Relaxed structures: NbO

One point defect at a time was put into NbO: O vacancy; Nb vacancy; H interstitial. The perfect cell has 24 atoms. Its lattice was held, and the atoms relaxed.

A neutral O vacancy in NbO (Pm-3m), 24-atom cell, relaxed in r2SCAN (VASP):
{"group": "I4/mmm", "cell": {"a": 8.435, "c": 8.435}, "sites": [["Nb", "8f", 0.25, 0.25, 0.25], ["Nb", "8i", 0, 0.239, 0], ["Nb", "8j", 0, 0.2528, 0.5], ["O", "2b", 0, 0, 0.5], ["O", "4c", 0, 0.5, 0], ["O", "16n", 0, 0.2534, 0.2518]]}

A neutral Nb vacancy in NbO (Pm-3m), 24-atom cell, relaxed in r2SCAN (VASP):
{"group": "I4/mmm", "cell": {"a": 8.435, "c": 8.435}, "sites": [["Nb", "2b", 0, 0, 0.5], ["Nb", "4c", 0, 0.5, 0], ["Nb", "16n", 0, 0.2554, 0.2431], ["O", "8f", 0.25, 0.25, 0.25], ["O", "8i", 0, 0.2534, 0], ["O", "8j", 0, 0.2491, 0.5]]}

A neutral H interstitial in NbO (Pm-3m), 24-atom cell, relaxed in r2SCAN (VASP):
{"group": "Im-3m", "cell": {"a": 8.435}, "sites": [["H", "2a", 0, 0, 0], ["Nb", "12d", 0, 0.25, 0.5], ["Nb", "12e", 0, 0, 0.2505], ["O", "24h", 0, 0.2503, 0.2503]]}
